Relaxed structures: Fe2B

Hydrostatic pressure was applied to Fe2B. The atoms and the lattice relaxed at each pressure.

Fe2B (I4/mcm), at 1.5 GPa, spin-polarized, relaxed in PBEsol (VASP):
{"group": "I4/mcm", "cell": {"a": 4.979, "c": 4.148}, "sites": [["B", "4a", 0, 0, 0.25], ["Fe", "8h", 0.1651, 0.3349, 0.5]]}

Fe2B (I4/mcm), at 3 GPa, spin-polarized, relaxed in PBEsol (VASP):
{"group": "I4/mcm", "cell": {"a": 4.97, "c": 4.137}, "sites": [["B", "4a", 0, 0, 0.25], ["Fe", "8h", 0.1649, 0.3351, 0.5]]}

Fe2B (I4/mcm), at 4.5 GPa, spin-polarized, relaxed in PBEsol (VASP):
{"group": "I4/mcm", "cell": {"a": 4.961, "c": 4.127}, "sites": [["B", "4a", 0, 0, 0.25], ["Fe", "8h", 0.1647, 0.3353, 0.5]]}
